Orthorhombic HfScGe2Sb2 from first principles

This crystal was built from HfGeSb (P4/nmm) by replacing 50% of the Hf by Sc in an ordered pattern.

Method
r2SCAN: meta-GGA DFT (VASP), gave the structure
PBEsol: plane-wave DFT (VASP), relaxed for itself
PET-OMAD-S: machine-learned potential, relaxed for itself

Computing times, on virtual CPUs of a shared Intel Xeon server
Method | k-points | One run
r2SCAN (VASP) | 6×6×6 | not given
r2SCAN (GPAW) | 6×6×6 | 26 min on 8 CPUs
PBEsol (VASP) | 6×6×6 | not given
SCAN (VASP) | 6×6×6 | not given
TM (VASP) | 6×6×6 | not given
PET-OMAD-S | n/a | under 1 s on 1 CPU
One run is the wall time to compute the 12-atom cell from scratch, at fixed geometry with those k-points, plus any analysis of its bands, orbitals and charges, which differs between methods.

The density of states is a broadened average over interpolated bands, and can be 20% or more from the value at the Fermi level itself.

Structure
data_HfScGe2Sb2
_symmetry_space_group_name_H-M 'Imma'
_symmetry_Int_Tables_number 74
_cell_length_a 5.371
_cell_length_b 5.373
_cell_length_c 17.444
_cell_angle_alpha 90
_cell_angle_beta 90
_cell_angle_gamma 90
loop_
_atom_site_label
_atom_site_fract_x
_atom_site_fract_y
_atom_site_fract_z
Ge1 0.25 0.0034 0.75
Sb1 0 0.25 0.444
Sb2 0 0.75 0.0519
Hf1 0 0.25 0.6256
Sc1 0 0.25 0.1271

Properties
Property | r2SCAN | PBEsol | PET-OMAD-S
Formation energy (eV/atom) | −0.534 | −0.574 | −0.583
Volume per atom (Å³) | 20.97 | 20.43 | 20.46
Bulk modulus (GPa) | n/a | n/a | 92
Density of states within 0.4 eV of E_F (states/eV per atom) | 0.42 | 0.44 | n/a

It has no band gap in r2SCAN.

Stability
At 0 K, PET-OMAD-S finds no imaginary vibration in a supercell of 48 atoms. Its r2SCAN energy of mixing from HfGeSb and ScGeSb in the P4/nmm structure is −3 meV/atom.